Computed properties of SrCa3Zn2N2As2 (Pm)

This crystal was modelled from Ca2ZnNAs (P21/m) by replacing 25% of the Ca by Cd in an ordered pattern, then replacing Cd by Sr.

VASP relaxed the cell in HSE06, with PBE PAW potentials (N, Ca_sv, Zn, As, Sr_sv), a 520 eV cutoff, Gaussian smearing of 0.02 eV, 25% exact exchange screened at 0.2 1/Å, and energies, forces and stresses corrected to twice the k-points along each axis by r2SCAN's change. A copy was also relaxed with r2SCAN (VASP) and the machine-learned potential PET-OMat-S.

Computing times, on virtual CPUs of a shared Intel Xeon server
Method | k-points | One run
HSE06 (VASP) | 2×3×2 | not given
r2SCAN (VASP) | 4×7×4 | not given
GLLB-SC (GPAW) | 4×7×4 | 13 min on 2 CPUs
TASK (VASP) | 4×7×4 | not given
PET-OMat-S | n/a | under 1 s on 1 CPU
One run is the wall time to compute the 10-atom cell from scratch, at fixed geometry with those k-points, plus any analysis of its bands, orbitals and charges, which differs between methods. Semilocal runs correct the energies, forces and stresses of HSE06 (VASP) for a coarse k-mesh, and a single run's time leaves them out.

Optical values are for the mean permittivity over polarisations, from direct transitions, broadened by 0.1 eV or more, and lack excitons, local fields and phonons. They have a k-mesh of their own (6×10×6), which can leave them a few per cent off. For HSE06 they come from its own bands, often on a coarser mesh. The onset of absorption is not the band gap. In tests on known crystals, it was typically 23% too low in PBEsol and 8% too low in r2SCAN, but 9% too high with the hybrid HSE06. The HSE06 k-mesh is coarse, which can put its gap about 0.1 eV off.

data_SrCa3Zn2N2As2
_symmetry_space_group_name_H-M 'Pm'
_symmetry_Int_Tables_number 6
_cell_length_a 6.782
_cell_length_b 3.898
_cell_length_c 8.177
_cell_angle_alpha 90
_cell_angle_beta 107.56
_cell_angle_gamma 90
loop_
_atom_site_label
_atom_site_fract_x
_atom_site_fract_y
_atom_site_fract_z
N1 0.8304 0.5 0.8274
N2 0.1689 0 0.1599
Sr1 0.1812 0.5 0.3776
Ca1 0.8169 0 0.6304
Ca2 0.1853 0.5 0.9627
Ca3 0.8148 0 0.0324
Zn1 0.5347 0.5 0.7608
Zn2 0.4661 0 0.2367
As1 0.6899 0.5 0.3024
As2 0.3118 0 0.7096

Band gap (eV): HSE06 gives 1.51, r2SCAN gives 1.03
Formation energy (eV/atom): HSE06 gives −0.921, r2SCAN gives −1.048, PET-OMat-S gives −0.877
Volume per atom (Å³): HSE06 gives 20.61, r2SCAN gives 20.48, PET-OMat-S gives 20.89
Onset of strong absorption (10 per μm), in eV: HSE06 gives 2.95, r2SCAN gives 2.43

In HSE06 the gap is indirect. PBEsol in the program VASP disagrees on the band gap, giving 0.60 eV. LDA in the program GPAW disagrees on the band gap, giving 0.65 eV.

At 0 K, PET-OMat-S finds no imaginary vibration in a supercell of 40 atoms.